Computed properties of CaTaVO6 (F-43m)

This crystal was modelled from CaTaNbO6 (F-43m; itself made from CaTa2O6 by substitution) by replacing Nb by V.

Method
PBEsol: plane-wave DFT (ABINIT), gave the structure
MACE-MPA-0+D3(BJ): machine-learned potential, relaxed for itself
rSCAN: meta-GGA DFT (VASP), at the PBEsol geometry
PBE: plane-wave DFT (GPAW), at the PBEsol geometry

Computing times, on virtual CPUs of a shared server
Method | k-points | One run
PBEsol (ABINIT) | 6×6×6 | 2.7 min on 6 CPUs
PBE (GPAW) | 6×6×6 | not given
rSCAN (VASP) | 6×6×6 | not given
MACE-MPA-0+D3(BJ) | n/a | under 1 s on 1 CPU
One run is the wall time to compute the 9-atom cell from scratch, at fixed geometry with those k-points, plus any analysis of its bands, orbitals and charges, which differs between methods.

A machine-learned potential finds that this structure, once disturbed, distorts and gains at least 33 meV per atom.

Structure
The crystal is cubic, F-43m (No. 216), with a = 7.610 Å. Its sites are O 24g (0.007, 1/4, 3/4); Ca 4b (0, 0, 1/2); V 4d (1/4, 1/4, 3/4); Ta 4c (1/4, 1/4, 1/4).

Properties
Property | Method and value
Band gap (eV) | rSCAN gives 0.94, PBE gives 0.67
Volume per atom (Å³) | PBEsol gives 12.24, MACE-MPA-0+D3(BJ) gives 12.71

Stability
At 0 K, MACE-MPA-0+D3(BJ) finds it unstable, with imaginary vibration at the zone centre (down to 149i cm⁻¹).